Relaxed structures: In3AlN2P2

In In3AlN2P2, a fraction x of the P atoms was replaced by Sb. Every composition used one cell of 8 atoms with 2 of these sites, and the atoms and the lattice relaxed.

In3AlN2P2 (Cm), relaxed in PBEsol:
{"group": "Cm", "cell": {"a": 13.824, "b": 3.786, "c": 6.454, "beta": 117.5}, "sites": [["Al", "2a", 0.4971, 0, 0.1243], ["In", "2a", 0.0037, 0, 0.688], ["In", "2a", 0.2356, 0.5, 0.0443], ["In", "2a", 0.2673, 0, 0.6378], ["N", "2a", 0.1816, 0, 0.8523], ["N", "2a", 0.4501, 0, 0.7999], ["P", "2a", 0.1861, 0.5, 0.367], ["P", "2a", 0.4387, 0.5, 0.2462]]}

In3AlN2P2 (Cm), relaxed in r2SCAN:
{"group": "Cm", "cell": {"a": 13.89, "b": 3.799, "c": 6.474, "beta": 117.7}, "sites": [["Al", "2a", 0.4972, 0, 0.1257], ["In", "2a", 0.0036, 0, 0.6892], ["In", "2a", 0.2358, 0.5, 0.0434], ["In", "2a", 0.2667, 0, 0.6366], ["N", "2a", 0.1815, 0, 0.8514], ["N", "2a", 0.4501, 0, 0.8023], ["P", "2a", 0.1862, 0.5, 0.3652], ["P", "2a", 0.4389, 0.5, 0.2463]]}

In3AlN2P2 (Cm), relaxed in HSE06:
{"group": "Cm", "cell": {"a": 13.855, "b": 3.791, "c": 6.466, "beta": 117.7}, "sites": [["Al", "2a", 0.4969, 0, 0.1248], ["In", "2a", 0.0039, 0, 0.6898], ["In", "2a", 0.2359, 0.5, 0.0436], ["In", "2a", 0.2664, 0, 0.6365], ["N", "2a", 0.1817, 0, 0.8517], ["N", "2a", 0.4498, 0, 0.8013], ["P", "2a", 0.1863, 0.5, 0.3651], ["P", "2a", 0.4391, 0.5, 0.2472]]}

In3AlN2SbP (Cm), relaxed in HSE06:
{"group": "Cm", "cell": {"a": 14.158, "b": 3.927, "c": 6.684, "beta": 117.63}, "sites": [["Al", "2a", 0.0092, 0.5, 0.9015], ["In", "2a", 0.0017, 0, 0.3005], ["In", "2a", 0.2235, 0.5, 0.4206], ["In", "2a", 0.2653, 0, 0.8866], ["N", "2a", 0.1763, 0, 0.5047], ["N", "2a", 0.4514, 0, 0.1015], ["P", "2a", 0.1943, 0.5, 0.0135], ["Sb", "2a", 0.4382, 0.5, 0.6311]]}

In3AlN2Sb2 (Cm), relaxed in PBEsol:
{"group": "Cm", "cell": {"a": 13.579, "b": 3.926, "c": 6.785, "beta": 107.69}, "sites": [["Al", "2a", 0.4934, 0, 0.0667], ["In", "2a", 0.0215, 0, 0.6864], ["In", "2a", 0.2164, 0.5, 0.0306], ["In", "2a", 0.2906, 0, 0.6647], ["N", "2a", 0.185, 0, 0.8653], ["N", "2a", 0.4609, 0, 0.7818], ["Sb", "2a", 0.1634, 0.5, 0.4183], ["Sb", "2a", 0.4287, 0.5, 0.2461]]}
